Relaxed structures: Cd2As2O7

In Cd2As2O7, one O atom in 21 (site 2 of 3) was replaced by N or Cl. All runs used one cell of 33 atoms, in which the atoms and the lattice relaxed.

Cd2As2O7 (C2/m), relaxed in PBE (VASP):
{"group": "C2/m", "cell": {"a": 7.118, "b": 9.247, "c": 4.955, "beta": 102.04}, "sites": [["As", "4i", 0.2264, 0, 0.9082], ["Cd", "4h", 0, 0.3047, 0.5], ["O", "2a", 0, 0, 0], ["O", "4i", 0.1132, 0.5, 0.7837], ["O", "8j", 0.2348, 0.1547, 0.7221]]}

N substituting for O (site 2 of 3) in Cd2As2O7 (C2/m), 1 in 21, spin-polarized, relaxed in PBE (VASP):
{"group": "C2/m", "cell": {"a": 13.431, "b": 9.256, "c": 7.744, "beta": 94.67}, "sites": [["As", "4i", 0.0643, 0.5, 0.7927], ["As", "4i", 0.1094, 0, 0.8846], ["As", "4i", 0.2269, 0, 0.4459], ["Cd", "4h", 0, 0.1938, 0.5], ["Cd", "8j", 0.1652, 0.3047, 0.168], ["N", "2a", 0, 0, 0], ["O", "4i", 0.0577, 0, 0.6744], ["O", "4i", 0.104, 0.5, 0.0085], ["O", "4i", 0.1855, 0.5, 0.7131], ["O", "4i", 0.2138, 0.5, 0.3515], ["O", "8j", 0.0022, 0.3457, 0.7288], ["O", "8j", 0.1596, 0.1547, 0.3988], ["O", "8j", 0.1763, 0.1541, 0.9351]]}

Cl substituting for O (site 2 of 3) in Cd2As2O7 (C2/m), 1 in 21, relaxed in PBE (VASP):
{"group": "C2/m", "cell": {"a": 13.651, "b": 8.996, "c": 8.083, "beta": 93.58}, "sites": [["As", "4i", 0.0606, 0.5, 0.7814], ["As", "4i", 0.1605, 0, 0.7886], ["As", "4i", 0.2276, 0, 0.4294], ["Cd", "4h", 0, 0.2042, 0.5], ["Cd", "8j", 0.1398, 0.2692, 0.1209], ["Cl", "2a", 0, 0, 0], ["O", "4i", 0.0625, 0, 0.6446], ["O", "4i", 0.1142, 0.5, 0.979], ["O", "4i", 0.1463, 0.5, 0.6209], ["O", "4i", 0.2391, 0.5, 0.3533], ["O", "8j", 0.0053, 0.3395, 0.2618], ["O", "8j", 0.1671, 0.1595, 0.3728], ["O", "8j", 0.1917, 0.1635, 0.8886]]}
